Relaxed structures from a DFT study of interstitial W in GaAs (F-43m)

They can include metastable forms and reference structures, such as a clean host or a free molecule. Learned potentials proposed many of the starting structures, and made any amorphous part.

A periodic cell (As27Ga27W, charge +4), relaxed in HSE06:
55
Lattice="-8.502 0 8.502 0 8.502 8.502 -8.502 8.502 0" pbc="T T T"
Ga -0.122 0.171 0.113
Ga -2.739 2.782 0.077
Ga -5.689 5.686 0.175
Ga -2.7 0.171 2.688
Ga -0.087 2.773 2.72
Ga -8.469 5.665 2.846
Ga -5.672 8.455 2.844
Ga -5.645 2.834 2.859
Ga -2.846 5.638 2.855
As -4.249 4.241 4.255
As -7.063 7.055 4.253
As -9.886 9.925 4.296
Ga -2.852 2.835 5.649
Ga -11.142 5.685 5.628
Ga -8.471 8.455 5.645
Ga -5.658 0.098 5.656
Ga -8.458 2.835 5.669
Ga -5.656 5.647 5.659
Ga -0.155 5.684 5.683
Ga -2.839 8.454 5.673
Ga -5.659 11.108 5.656
As -7.061 4.241 7.066
As -9.887 7.097 7.113
As -4.247 7.055 7.066
As -12.722 9.904 7.095
As -7.104 9.865 7.109
As -9.927 12.704 7.101
Ga -5.665 2.836 8.461
Ga -8.461 5.639 8.467
Ga -2.842 5.665 8.47
Ga -11.317 8.499 8.503
Ga -5.64 8.455 8.473
Ga -8.494 11.313 8.497
As -9.909 4.303 9.906
As -12.705 7.096 9.933
As -7.106 7.1 9.892
As -15.519 9.924 9.928
As -9.909 9.915 9.908
As -4.296 9.931 9.885
As -12.715 12.707 9.887
As -7.099 12.7 9.937
As -9.907 15.536 9.909
Ga -5.629 5.688 11.156
Ga -8.502 8.504 11.314
Ga -11.321 11.314 11.322
As -9.922 7.098 12.71
As -12.709 9.864 12.713
As -7.094 9.905 12.723
As -9.88 12.701 12.717
As -12.678 15.522 12.71
As -15.534 12.682 12.787
W -14.156 14.142 14.163
As -9.932 9.932 15.521
As -12.777 12.7 15.539
As -15.612 15.521 15.638

A periodic cell (As27Ga27W, charge -2, net moment 2 μB), relaxed in HSE06:
55
Lattice="-8.502 0 8.502 0 8.502 8.502 -8.502 8.502 0" pbc="T T T"
Ga -2.847 5.639 2.828
As -9.839 9.963 4.138
As -4.262 4.2 4.244
As -7.101 7.072 4.228
As -12.074 7.826 4.579
Ga -8.467 2.842 5.645
Ga -5.676 5.646 5.644
Ga -8.608 8.431 5.633
Ga -11.417 11.148 5.594
Ga -5.795 11.252 5.754
Ga -8.711 14.002 5.763
As -9.94 6.942 7.041
As -7.063 4.246 7.098
As -4.254 7.082 7.053
As -7.193 9.786 7.109
As -12.822 9.885 7.13
As -10.087 12.552 7.1
Ga -8.41 0.037 8.389
Ga -11.341 2.967 8.393
Ga -2.83 5.629 8.433
Ga -11.391 8.365 8.424
Ga -8.434 5.73 8.525
Ga -5.681 8.475 8.512
Ga -8.592 11.213 8.526
Ga -14.122 11.364 8.534
Ga -5.813 14.017 8.699
As -9.812 15.546 9.739
As -4.216 9.991 9.788
As -9.88 4.283 9.904
As -12.814 7.027 9.929
As -9.968 9.742 9.921
As -15.564 9.956 9.916
As -12.687 12.774 9.909
As -6.951 7.019 10.009
As -7.193 12.577 10.026
Ga -2.692 8.564 11.049
Ga -14.171 8.509 11.337
Ga -11.323 11.277 11.296
Ga -8.504 14.159 11.297
Ga -8.459 8.409 11.361
Ga -5.65 11.239 11.355
Ga -16.899 11.448 11.362
Ga -13.781 14.29 11.463
As -9.842 12.684 12.657
As -9.941 7.035 12.781
As -7.098 9.88 12.779
As -12.794 9.956 12.771
As -15.586 12.834 12.922
Ga -11.304 14.118 13.872
W -13.772 14.568 13.907
Ga -11.348 8.517 14.138
Ga -5.713 8.505 14.198
As -9.919 9.955 15.544
As -13 12.784 15.632
As -15.704 15.321 15.657

A periodic cell (As27Ga27W, charge -4), relaxed in HSE06:
55
Lattice="-8.502 0 8.502 0 8.502 8.502 -8.502 8.502 0" pbc="T T T"
Ga -3.29 3.32 0.157
As -4.227 4.281 4.234
As -7.107 7.061 4.172
As -9.89 9.946 4.205
Ga -14.122 8.505 5.625
Ga -8.502 8.479 5.603
Ga -2.767 2.903 5.657
Ga -5.695 5.68 5.65
Ga -6.055 11.479 5.736
Ga -11.653 6.007 6.052
Ga -8.229 14.231 6.093
As -7.13 4.228 7.042
As -12.67 9.934 7.023
As -4.264 7.116 7.051
As -9.883 7.186 7.138
As -7.219 9.894 7.119
As -9.885 12.775 7.163
Ga -5.714 2.753 8.431
Ga -5.168 13.453 8.441
Ga -8.531 5.636 8.501
Ga -2.888 5.66 8.493
Ga -5.678 8.55 8.456
Ga -11.35 8.53 8.591
Ga -8.545 11.324 8.649
As -7.148 7.176 9.831
As -15.629 9.76 9.781
As -12.764 12.673 9.838
As -12.735 6.975 9.878
As -4.285 9.938 9.929
As -7.059 12.777 9.936
As -9.904 15.53 9.883
As -9.903 4.226 9.956
As -9.974 9.925 10.064
Ga -5.66 5.709 11.081
Ga -14.115 8.45 11.247
Ga -2.784 8.513 11.243
Ga -16.875 11.266 11.254
Ga -8.552 14.036 11.345
Ga -11.207 5.762 11.405
Ga -8.523 8.463 11.437
Ga -5.722 11.319 11.37
Ga -11.416 11.365 11.483
As -15.767 13.114 12.446
As -12.805 15.622 12.582
As -12.96 9.946 12.779
As -7.117 9.933 12.819
As -10.067 12.896 12.84
As -9.805 7.049 12.981
Ga -11.335 8.621 14.145
Ga -8.669 11.326 14.155
W -14.182 13.959 14.461
As -12.172 12.148 14.746
As -10.002 9.987 15.702
As -14.94 15.776 16.065
Ga -8.575 8.32 16.74

A periodic cell (As27Ga27W, charge +6), relaxed in HSE06:
55
Lattice="-8.502 0 8.502 0 8.502 8.502 -8.502 8.502 0" pbc="T T T"
Ga -0.167 0.14 0.149
Ga -2.676 2.649 0.137
Ga -5.671 5.683 0.218
Ga -2.662 0.139 2.647
Ga -0.156 2.643 2.658
Ga -5.651 2.839 2.844
Ga -8.456 5.644 2.861
Ga -2.868 5.614 2.852
Ga -5.673 8.425 2.866
As -4.256 4.222 4.244
As -7.059 7.028 4.257
As -9.901 9.876 4.322
Ga -5.671 0.224 5.643
Ga -2.86 2.837 5.639
Ga -11.101 5.682 5.642
Ga -0.239 5.681 5.643
Ga -8.45 8.424 5.646
Ga -5.675 11.088 5.641
Ga -8.471 2.839 5.66
Ga -5.662 5.614 5.651
Ga -2.88 8.43 5.655
As -4.268 7.033 7.045
As -7.071 4.223 7.054
As -9.881 7.106 7.127
As -12.703 9.922 7.116
As -7.116 9.866 7.102
As -9.939 12.695 7.097
Ga -8.464 5.614 8.444
Ga -2.874 5.648 8.441
Ga -5.655 8.431 8.434
Ga -5.68 2.837 8.453
Ga -11.31 8.504 8.507
Ga -8.501 11.315 8.483
As -9.915 4.294 9.901
As -12.69 7.108 9.939
As -7.148 7.116 9.856
As -15.499 9.876 9.915
As -9.924 9.941 9.893
As -4.329 9.881 9.888
As -12.725 12.695 9.876
As -7.11 12.693 9.923
As -9.913 15.462 9.903
Ga -5.674 5.683 11.073
Ga -8.533 8.513 11.281
Ga -11.337 11.316 11.313
As -9.956 7.115 12.667
As -12.716 9.867 12.699
As -7.137 9.926 12.677
As -9.896 12.692 12.704
As -15.567 12.744 12.754
As -12.769 15.54 12.751
W -14.166 14.126 14.153
As -9.929 9.881 15.483
As -12.771 12.74 15.546
As -15.569 15.539 15.548

A periodic cell (As27Ga27W, charge -3, net moment 1 μB), relaxed in HSE06:
55
Lattice="-8.502 0 8.502 0 8.502 8.502 -8.502 8.502 0" pbc="T T T"
Ga -5.723 5.598 0.127
Ga -8.531 5.655 2.875
Ga -8.155 11.344 3.256
As -9.921 9.843 4.202
As -4.224 4.204 4.253
As -7.094 7.09 4.257
Ga -5.662 5.643 5.647
Ga -11.374 11.177 5.637
Ga -8.436 2.781 5.673
Ga -8.6 8.423 5.727
Ga -0.177 5.74 5.889
As -7.099 9.983 6.915
As -4.257 7.122 7.027
As -7.047 4.228 7.112
As -9.935 6.848 7.089
As -12.772 9.784 7.107
As -9.976 12.611 7.101
Ga -2.804 5.663 8.389
Ga -5.707 8.588 8.383
Ga -11.248 3.085 8.482
Ga -11.298 8.35 8.477
Ga -8.478 11.222 8.491
Ga -14.13 11.269 8.494
Ga -8.533 0.11 8.571
Ga -8.406 5.658 8.635
As -4.234 10.03 9.769
As -12.589 12.68 9.796
As -6.823 7.055 9.94
As -9.841 9.75 9.916
As -9.914 15.554 9.869
As -12.709 6.981 9.958
As -15.564 9.951 9.969
As -7.169 12.683 9.995
As -9.712 4.135 10.086
Ga -2.861 8.563 11.129
Ga -14.122 8.461 11.298
Ga -11.266 11.22 11.281
Ga -5.649 11.28 11.336
Ga -11.212 5.603 11.376
Ga -8.377 8.344 11.358
Ga -13.597 14.21 11.364
As -7.487 5.317 12.391
As -12.838 9.995 12.691
As -9.873 12.648 12.736
As -9.984 7.18 12.834
As -7.036 9.834 12.78
As -12.35 15.882 12.975
Ga -14.702 11.514 13.488
W -14.002 14.008 13.826
Ga -11.434 8.638 14.125
Ga -11.436 13.829 14.179
Ga -14.222 16.841 14.203
As -9.949 9.983 15.592
As -13.156 12.493 15.689
As -15.662 15.593 15.774

A periodic cell (As27Ga27W, charge -1, net moment 1 μB), relaxed in HSE06:
55
Lattice="-8.502 0 8.502 0 8.502 8.502 -8.502 8.502 0" pbc="T T T"
Ga -2.862 5.656 2.832
As -9.885 9.929 4.142
As -4.265 4.208 4.24
As -7.093 7.08 4.232
Ga -8.417 2.8 5.647
Ga -5.676 5.647 5.645
Ga -8.561 8.474 5.635
Ga -11.447 11.145 5.595
Ga -5.722 11.386 5.672
Ga -0.339 5.553 5.789
As -9.912 6.977 7.043
As -4.262 7.092 7.046
As -7.057 4.243 7.1
As -12.825 9.808 7.107
As -7.124 9.902 7.05
As -10.126 12.542 7.119
Ga -8.461 0.056 8.439
Ga -11.277 2.95 8.43
Ga -2.857 5.638 8.433
Ga -8.398 5.746 8.534
Ga -11.35 8.386 8.452
Ga -5.68 8.511 8.476
Ga -8.563 11.249 8.509
Ga -14.13 11.323 8.497
Ga -5.837 14.109 8.727
As -4.227 10.014 9.779
As -9.827 15.524 9.756
As -9.872 4.318 9.912
As -12.807 7.073 9.947
As -9.903 9.75 9.916
As -15.57 9.959 9.922
As -12.67 12.72 9.875
As -6.885 7.031 10.018
As -7.179 12.603 10.025
Ga -2.716 8.557 11.007
Ga -8.442 2.921 11.343
Ga -11.282 11.273 11.281
Ga -8.505 14.159 11.321
Ga -8.421 8.404 11.363
Ga -14.176 8.53 11.355
Ga -5.654 11.236 11.368
Ga -13.694 14.224 11.451
As -12.788 9.995 12.75
As -9.823 12.659 12.68
As -9.979 7.091 12.765
As -7.024 9.8 12.813
As -15.744 12.9 12.93
As -12.208 16.171 12.951
Ga -11.273 14.132 13.871
W -13.846 14.281 13.918
Ga -11.38 8.549 14.139
Ga -14.204 16.819 14.257
As -9.916 9.955 15.537
As -12.935 12.855 15.734
As -15.779 15.367 15.664

A periodic cell (As27Ga27W, charge +5, net moment 1 μB), relaxed in HSE06:
55
Lattice="-8.502 0 8.502 0 8.502 8.502 -8.502 8.502 0" pbc="T T T"
Ga -0.148 0.166 0.144
Ga -2.711 2.734 0.104
Ga -5.674 5.689 0.201
Ga -2.67 0.166 2.664
Ga -0.115 2.722 2.695
Ga -5.642 2.841 2.858
Ga -2.851 5.634 2.858
Ga -8.455 5.659 2.86
Ga -5.668 8.448 2.86
As -4.247 4.239 4.254
As -7.056 7.049 4.261
As -9.889 9.908 4.313
Ga -2.852 2.841 5.649
Ga -11.117 5.687 5.641
Ga -8.456 8.448 5.65
Ga -5.659 0.166 5.656
Ga -8.459 2.842 5.672
Ga -5.654 5.637 5.66
Ga -0.19 5.685 5.668
Ga -2.853 8.449 5.671
Ga -5.659 11.111 5.655
As -7.062 4.239 7.066
As -9.879 7.108 7.123
As -4.252 7.05 7.06
As -12.707 9.918 7.112
As -7.103 9.872 7.109
As -9.927 12.702 7.103
Ga -5.669 2.843 8.461
Ga -8.458 5.634 8.462
Ga -2.854 5.66 8.458
Ga -11.307 8.507 8.511
Ga -5.641 8.45 8.459
Ga -8.491 11.317 8.495
As -9.909 4.305 9.907
As -12.694 7.108 9.941
As -7.12 7.113 9.879
As -15.505 9.907 9.926
As -9.909 9.932 9.908
As -4.306 9.914 9.892
As -12.713 12.704 9.887
As -7.099 12.7 9.936
As -9.905 15.498 9.912
Ga -5.646 5.688 11.12
Ga -8.511 8.512 11.305
Ga -11.323 11.318 11.324
As -9.933 7.112 12.697
As -12.708 9.871 12.712
As -7.11 9.92 12.707
As -9.882 12.701 12.716
As -12.716 15.532 12.737
As -15.551 12.704 12.769
W -14.156 14.135 14.162
As -9.925 9.914 15.509
As -12.759 12.714 15.558
As -15.583 15.531 15.6

A periodic cell (As27Ga27W, charge +3, net moment 3 μB), relaxed in DD-RSH-CAM:
55
Lattice="-8.502 0 8.502 0 8.502 8.502 -8.502 8.502 0" pbc="T T T"
Ga -2.853 5.643 2.833
Ga -5.709 8.482 2.795
Ga -8.511 11.29 2.799
As -4.262 4.239 4.242
As -7.086 7.058 4.243
As -9.94 9.916 4.245
Ga -2.854 2.83 5.649
Ga -8.514 8.486 5.594
Ga -5.672 5.643 5.651
Ga -0.014 5.682 5.691
Ga -2.815 8.483 5.689
Ga -11.217 5.802 5.79
Ga -5.818 11.193 5.794
As -7.083 4.229 7.063
As -4.261 7.056 7.065
As -12.761 9.916 7.064
As -9.938 12.735 7.067
As -9.84 7.146 7.168
As -7.169 9.819 7.153
Ga -5.706 2.787 8.493
Ga -8.513 5.568 8.494
Ga -2.813 5.681 8.49
Ga -11.414 8.486 8.493
Ga -5.609 8.486 8.493
Ga -2.818 11.29 8.493
Ga -8.514 11.375 8.493
Ga -5.711 14.185 8.497
Ga -8.513 16.983 8.494
As -7.186 7.15 9.819
As -9.854 9.819 9.836
As -9.941 4.23 9.924
As -12.763 7.057 9.922
As -15.607 9.891 9.9
As -4.263 9.917 9.923
As -12.755 12.732 9.942
As -7.088 12.735 9.919
As -9.922 15.58 9.902
Ga -5.81 5.798 11.194
Ga -11.212 11.192 11.188
Ga -2.815 8.491 11.298
Ga -5.671 11.332 11.336
Ga -8.511 14.185 11.295
Ga -8.512 8.486 11.396
As -9.94 7.057 12.745
As -12.763 9.931 12.745
As -7.085 9.917 12.743
W -12.762 12.731 12.747
As -9.963 12.735 12.737
As -12.763 15.547 12.746
As -15.565 12.733 12.753
Ga -5.709 8.491 14.191
Ga -8.516 11.291 14.187
As -12.771 12.733 15.547
As -9.92 9.891 15.589
As -15.605 15.58 15.587

A periodic cell (As27Ga27W, charge +2, net moment 2 μB), relaxed in DD-RSH-CAM:
55
Lattice="-8.502 0 8.502 0 8.502 8.502 -8.502 8.502 0" pbc="T T T"
Ga -2.851 5.647 2.826
Ga -5.693 8.503 2.813
Ga -8.512 11.293 2.807
As -4.262 4.241 4.242
As -7.089 7.061 4.237
As -9.932 9.917 4.252
Ga -8.518 8.475 5.612
Ga -2.849 2.833 5.655
Ga -5.678 5.647 5.654
Ga -0.014 5.676 5.686
Ga -11.264 5.832 5.74
Ga -2.834 8.503 5.669
Ga -5.847 11.204 5.775
As -7.089 4.22 7.06
As -4.255 7.059 7.062
As -12.757 9.918 7.073
As -9.93 12.735 7.077
As -9.848 7.109 7.16
As -7.154 9.801 7.162
Ga -8.498 5.571 8.508
Ga -2.819 5.674 8.494
Ga -11.398 8.475 8.488
Ga -5.614 8.46 8.516
Ga -0.012 8.485 8.492
Ga -14.199 11.296 8.496
Ga -2.837 11.305 8.47
Ga -8.508 11.353 8.495
Ga -5.698 14.174 8.476
As -9.842 9.798 9.847
As -9.946 4.221 9.918
As -12.771 7.061 9.918
As -7.13 7.086 9.872
As -15.606 9.895 9.902
As -4.263 9.926 9.914
As -12.73 12.709 9.915
As -7.094 12.746 9.913
As -9.926 15.585 9.903
Ga -11.223 11.198 11.163
Ga -5.733 5.76 11.282
Ga -2.811 8.515 11.297
Ga -5.677 11.337 11.33
Ga -8.531 14.174 11.309
Ga -8.489 8.458 11.389
As -9.944 7.06 12.749
As -7.095 9.926 12.742
As -12.762 9.966 12.743
As -9.99 12.722 12.726
W -12.766 12.752 12.742
As -15.602 12.712 12.775
As -12.749 15.631 12.759
Ga -5.711 8.515 14.193
Ga -8.538 11.304 14.168
As -12.782 12.722 15.519
As -9.925 9.894 15.584
As -15.605 15.585 15.581

A periodic cell (As27Ga27W, charge +1, net moment 1 μB), relaxed in DD-RSH-CAM:
55
Lattice="-8.502 0 8.502 0 8.502 8.502 -8.502 8.502 0" pbc="T T T"
Ga -2.851 5.657 2.83
Ga -8.499 11.319 2.831
As -4.262 4.238 4.242
As -7.083 7.064 4.221
As -9.929 9.915 4.246
Ga -8.536 8.446 5.608
Ga -2.845 2.827 5.659
Ga -11.298 5.738 5.704
Ga -5.674 5.658 5.654
Ga -8.506 14.165 5.698
Ga -5.84 11.242 5.816
As -7.08 4.225 7.062
As -9.897 7.06 7.112
As -4.237 7.063 7.064
As -7.159 9.771 7.143
As -12.762 9.916 7.075
As -9.921 12.726 7.084
Ga -8.51 5.583 8.496
Ga -11.401 8.447 8.472
Ga -5.621 8.448 8.517
Ga -14.177 11.32 8.507
Ga -8.514 11.309 8.493
Ga -2.85 11.325 8.478
Ga -11.306 14.166 8.5
Ga -5.722 14.168 8.486
As -9.865 9.772 9.848
As -9.943 4.225 9.926
As -12.788 7.063 9.923
As -7.124 7.064 9.88
As -15.599 9.921 9.909
As -4.26 9.917 9.913
As -12.705 12.719 9.915
As -7.105 12.728 9.902
As -9.918 15.601 9.898
Ga -11.187 11.244 11.171
Ga -5.725 5.73 11.283
Ga -14.181 8.533 11.329
Ga -2.821 8.505 11.307
Ga -5.68 11.329 11.326
Ga -8.52 14.169 11.286
Ga -8.489 8.447 11.382
As -7.094 9.916 12.744
As -12.765 10.011 12.744
As -9.933 12.723 12.684
W -12.762 12.772 12.746
As -12.765 15.632 12.743
As -9.942 7.063 12.767
As -15.593 12.72 12.8
Ga -11.349 8.533 14.158
Ga -5.701 8.505 14.183
Ga -8.527 11.323 14.156
As -9.931 9.924 15.577
As -12.828 12.721 15.572
As -15.611 15.601 15.589
Ga -8.515 8.519 16.993

A periodic cell (As27Ga27W), relaxed in DD-RSH-CAM:
55
Lattice="-8.502 0 8.502 0 8.502 8.502 -8.502 8.502 0" pbc="T T T"
Ga -5.67 2.835 2.836
Ga -2.833 5.666 2.835
As -7.078 7.071 4.228
As -9.921 9.924 4.245
As -4.251 4.251 4.253
Ga -8.503 8.485 5.628
Ga -2.834 2.835 5.67
Ga -11.278 5.744 5.733
Ga -5.67 5.666 5.67
Ga -5.748 11.255 5.75
Ga -8.481 14.168 5.69
As -7.075 4.223 7.077
As -9.876 7.11 7.13
As -4.225 7.07 7.078
As -12.76 9.923 7.084
As -7.127 9.853 7.135
As -9.919 12.76 7.086
Ga -8.506 0.019 8.5
Ga -8.499 5.612 8.507
Ga -11.377 8.485 8.505
Ga -5.621 8.486 8.507
Ga -14.158 11.332 8.526
Ga -8.501 11.359 8.505
Ga -11.315 14.17 8.523
Ga -5.69 14.173 8.486
As -9.927 4.222 9.933
As -12.778 7.071 9.93
As -7.119 7.109 9.884
As -15.589 9.926 9.92
As -9.869 9.852 9.879
As -4.238 9.924 9.929
As -12.73 12.761 9.918
As -7.085 12.763 9.925
As -9.912 15.607 9.913
Ga -5.721 5.742 11.281
Ga -14.178 8.52 11.332
Ga -11.258 11.255 11.253
Ga -8.525 14.172 11.319
Ga -11.33 16.993 11.338
Ga -8.497 8.483 11.384
Ga -16.978 11.334 11.354
As -12.757 9.916 12.749
As -9.926 12.767 12.729
As -9.926 7.07 12.782
As -7.08 9.924 12.768
As -15.582 12.764 12.777
W -12.755 12.778 12.753
As -12.752 15.605 12.759
Ga -11.335 8.521 14.172
Ga -8.529 11.338 14.156
Ga -14.172 16.994 14.179
As -9.924 9.93 15.585
As -12.78 12.767 15.59
As -15.595 15.606 15.596
Ga -11.35 11.337 16.983

A periodic cell (As27Ga27W, charge +4), relaxed in DD-RSH-CAM:
55
Lattice="-8.502 0 8.502 0 8.502 8.502 -8.502 8.502 0" pbc="T T T"
Ga -0.118 0.168 0.108
Ga -2.743 2.787 0.074
Ga -5.684 5.684 0.175
Ga -2.705 0.168 2.692
Ga -0.083 2.777 2.723
Ga -8.468 5.663 2.847
Ga -5.671 8.453 2.845
Ga -5.646 2.834 2.86
Ga -2.847 5.638 2.856
As -4.249 4.241 4.255
As -7.063 7.054 4.253
As -9.885 9.926 4.298
Ga -2.853 2.835 5.65
Ga -11.142 5.684 5.632
Ga -8.471 8.454 5.647
Ga -5.659 0.096 5.655
Ga -8.457 2.835 5.669
Ga -5.656 5.647 5.659
Ga -0.154 5.684 5.679
Ga -2.84 8.453 5.672
Ga -5.658 11.109 5.656
As -7.061 4.241 7.065
As -9.887 7.099 7.116
As -4.248 7.054 7.065
As -12.722 9.903 7.095
As -7.105 9.865 7.11
As -9.926 12.704 7.1
Ga -5.664 2.836 8.46
Ga -8.46 5.639 8.466
Ga -2.842 5.663 8.469
Ga -11.316 8.501 8.504
Ga -5.641 8.453 8.472
Ga -8.494 11.313 8.497
As -9.909 4.306 9.906
As -12.702 7.097 9.933
As -7.11 7.102 9.892
As -15.517 9.924 9.929
As -9.91 9.917 9.908
As -4.298 9.932 9.883
As -12.716 12.706 9.889
As -7.099 12.699 9.937
As -9.906 15.534 9.909
Ga -5.634 5.688 11.157
Ga -8.503 8.505 11.313
Ga -11.321 11.314 11.322
As -9.922 7.1 12.707
As -12.707 9.864 12.711
As -7.095 9.903 12.723
As -9.881 12.7 12.717
As -12.676 15.522 12.71
As -15.535 12.683 12.786
W -14.156 14.145 14.163
As -9.934 9.933 15.518
As -12.776 12.701 15.54
As -15.612 15.521 15.639

A periodic cell (As27Ga27W, charge -2, net moment 2 μB), relaxed in DD-RSH-CAM:
55
Lattice="-8.502 0 8.502 0 8.502 8.502 -8.502 8.502 0" pbc="T T T"
Ga -2.846 5.639 2.826
As -9.839 9.961 4.129
As -4.26 4.201 4.245
As -7.101 7.076 4.23
As -12.09 7.819 4.591
Ga -8.463 2.842 5.649
Ga -5.675 5.647 5.643
Ga -8.617 8.428 5.631
Ga -11.423 11.135 5.588
Ga -5.793 11.263 5.75
Ga -8.708 14.002 5.759
As -9.943 6.931 7.039
As -7.063 4.25 7.101
As -4.256 7.085 7.053
As -7.192 9.788 7.102
As -12.826 9.884 7.138
As -10.091 12.545 7.093
Ga -8.41 0.047 8.391
Ga -11.332 2.969 8.394
Ga -2.83 5.629 8.428
Ga -11.391 8.359 8.42
Ga -8.431 5.733 8.53
Ga -5.684 8.476 8.512
Ga -8.593 11.212 8.524
Ga -14.124 11.368 8.54
Ga -5.809 14.019 8.696
As -9.811 15.545 9.735
As -4.214 9.992 9.783
As -9.876 4.283 9.905
As -12.814 7.03 9.929
As -9.97 9.735 9.919
As -15.564 9.959 9.919
As -12.685 12.778 9.911
As -6.941 7.013 10.017
As -7.193 12.574 10.026
Ga -2.7 8.556 11.052
Ga -14.17 8.511 11.338
Ga -11.324 11.275 11.293
Ga -8.504 14.162 11.298
Ga -8.458 8.404 11.358
Ga -5.646 11.235 11.356
Ga -16.894 11.452 11.362
Ga -13.767 14.298 11.47
As -9.839 12.676 12.654
As -9.942 7.037 12.78
As -7.103 9.879 12.775
As -12.796 9.961 12.772
As -15.577 12.848 12.904
Ga -11.307 14.104 13.874
W -13.783 14.562 13.924
Ga -11.35 8.518 14.136
Ga -5.728 8.509 14.21
As -9.921 9.955 15.542
As -12.979 12.787 15.632
As -15.707 15.333 15.658

A periodic cell (As27Ga27W, charge -4), relaxed in DD-RSH-CAM:
55
Lattice="-8.502 0 8.502 0 8.502 8.502 -8.502 8.502 0" pbc="T T T"
Ga -2.709 0.142 2.671
As -4.231 4.279 4.242
As -7.126 7.083 4.203
As -9.849 9.991 4.22
Ga -6.197 11.465 5.571
Ga -2.766 2.905 5.673
Ga -5.697 5.684 5.652
Ga -8.544 8.477 5.654
Ga -11.495 5.902 5.768
Ga -8.24 14.418 6.329
As -12.697 9.903 6.995
As -7.12 4.24 7.064
As -9.918 7.121 7.146
As -4.286 7.123 7.072
As -7.232 9.917 7.129
As -9.895 12.786 7.193
As -14.752 7.208 7.648
Ga -5.731 2.707 8.43
Ga -5.185 13.333 8.393
Ga -8.51 5.642 8.549
Ga -2.923 5.646 8.518
Ga -5.683 8.576 8.467
Ga -11.631 3.241 8.56
Ga -11.389 8.497 8.57
Ga -8.576 11.311 8.669
As -15.679 9.732 9.766
As -12.76 6.92 9.866
As -7.101 7.174 9.883
As -4.284 10.005 9.899
As -12.803 12.651 9.856
As -7.078 12.776 9.944
As -9.919 15.55 9.857
As -9.871 4.212 9.999
As -10.002 9.885 10.071
Ga -5.586 5.731 11.18
Ga -14.154 8.427 11.214
Ga -16.766 11.315 11.332
Ga -8.546 14.099 11.332
Ga -11.197 5.751 11.425
Ga -5.736 11.325 11.392
Ga -8.524 8.451 11.453
Ga -11.45 11.343 11.475
As -15.874 13.34 12.504
As -12.642 15.715 12.534
As -13.018 9.951 12.763
As -10.029 12.858 12.793
As -7.119 9.911 12.85
As -9.809 7.063 13.021
Ga -14.107 16.898 14.075
Ga -11.384 8.637 14.151
Ga -8.655 11.33 14.196
W -14.23 13.969 14.407
As -12.328 12.165 14.709
As -10.022 9.984 15.719
Ga -8.558 8.225 16.654

A periodic cell (As27Ga27W, charge +6), relaxed in DD-RSH-CAM:
55
Lattice="-8.502 0 8.502 0 8.502 8.502 -8.502 8.502 0" pbc="T T T"
Ga -0.162 0.136 0.144
Ga -2.68 2.654 0.132
Ga -5.669 5.683 0.215
Ga -2.667 0.135 2.652
Ga -0.152 2.647 2.663
Ga -5.651 2.839 2.844
Ga -8.454 5.642 2.862
Ga -2.868 5.614 2.852
Ga -5.671 8.424 2.867
As -4.256 4.221 4.244
As -7.058 7.027 4.258
As -9.9 9.875 4.325
Ga -5.671 0.223 5.643
Ga -2.86 2.836 5.64
Ga -11.103 5.682 5.645
Ga -0.237 5.682 5.641
Ga -8.448 8.422 5.648
Ga -5.674 11.091 5.641
Ga -8.471 2.839 5.659
Ga -5.661 5.612 5.651
Ga -2.881 8.429 5.654
As -4.268 7.032 7.044
As -7.071 4.222 7.054
As -9.882 7.107 7.13
As -12.702 9.92 7.117
As -7.117 9.867 7.103
As -9.937 12.695 7.096
Ga -8.463 5.613 8.444
Ga -2.875 5.646 8.44
Ga -5.656 8.429 8.433
Ga -5.68 2.836 8.453
Ga -11.309 8.505 8.509
Ga -8.5 11.315 8.482
As -9.914 4.295 9.901
As -12.688 7.109 9.938
As -7.151 7.118 9.856
As -15.497 9.876 9.916
As -9.924 9.944 9.893
As -4.331 9.88 9.887
As -12.725 12.695 9.878
As -7.11 12.692 9.921
As -9.913 15.458 9.903
Ga -5.676 5.684 11.074
Ga -8.534 8.515 11.279
Ga -11.337 11.316 11.313
As -9.956 7.117 12.664
As -12.716 9.868 12.698
As -7.139 9.926 12.675
As -9.898 12.691 12.705
As -12.768 15.542 12.749
As -15.568 12.744 12.752
W -14.166 14.128 14.153
As -9.93 9.881 15.48
As -12.769 12.739 15.547
As -15.57 15.542 15.549

A periodic cell (As27Ga27W, charge -3, net moment 1 μB), relaxed in DD-RSH-CAM:
55
Lattice="-8.502 0 8.502 0 8.502 8.502 -8.502 8.502 0" pbc="T T T"
Ga -5.707 5.594 0.117
Ga -8.173 11.351 3.247
As -7.094 7.093 4.25
As -9.926 9.834 4.188
As -4.232 4.202 4.256
Ga -5.662 5.651 5.646
Ga -11.382 11.165 5.629
Ga -8.443 2.785 5.665
Ga -8.605 8.418 5.724
Ga -8.67 14.218 5.9
As -7.107 9.992 6.907
As -4.246 7.125 7.025
As -7.043 4.224 7.101
As -9.935 6.842 7.096
As -12.78 9.787 7.108
As -9.981 12.589 7.1
Ga -2.808 5.656 8.387
Ga -5.704 8.595 8.372
Ga -11.244 3.108 8.465
Ga -11.303 8.35 8.474
Ga -8.474 11.225 8.504
Ga -14.133 11.274 8.502
Ga -8.531 0.114 8.56
Ga -8.39 5.657 8.638
As -4.226 10.04 9.746
As -12.593 12.681 9.816
As -6.807 7.059 9.947
As -9.823 9.723 9.916
As -9.915 15.552 9.852
As -12.702 6.978 9.965
As -15.567 9.953 9.975
As -7.17 12.699 9.996
As -9.706 4.14 10.085
Ga -2.878 8.55 11.116
Ga -14.116 8.465 11.3
Ga -11.248 11.212 11.273
Ga -5.643 11.284 11.318
Ga -11.208 5.597 11.387
Ga -8.365 8.325 11.377
Ga -13.586 14.232 11.385
Ga -8.546 14.165 11.381
As -7.49 5.312 12.37
As -12.837 10.015 12.691
As -9.897 12.66 12.746
As -9.978 7.17 12.849
As -7.03 9.85 12.771
As -12.328 15.873 12.999
Ga -14.699 11.526 13.494
W -14.027 14.023 13.853
Ga -11.433 8.648 14.123
Ga -11.46 13.813 14.221
Ga -14.223 16.857 14.191
As -9.951 9.988 15.591
As -13.187 12.449 15.676
As -15.645 15.59 15.765
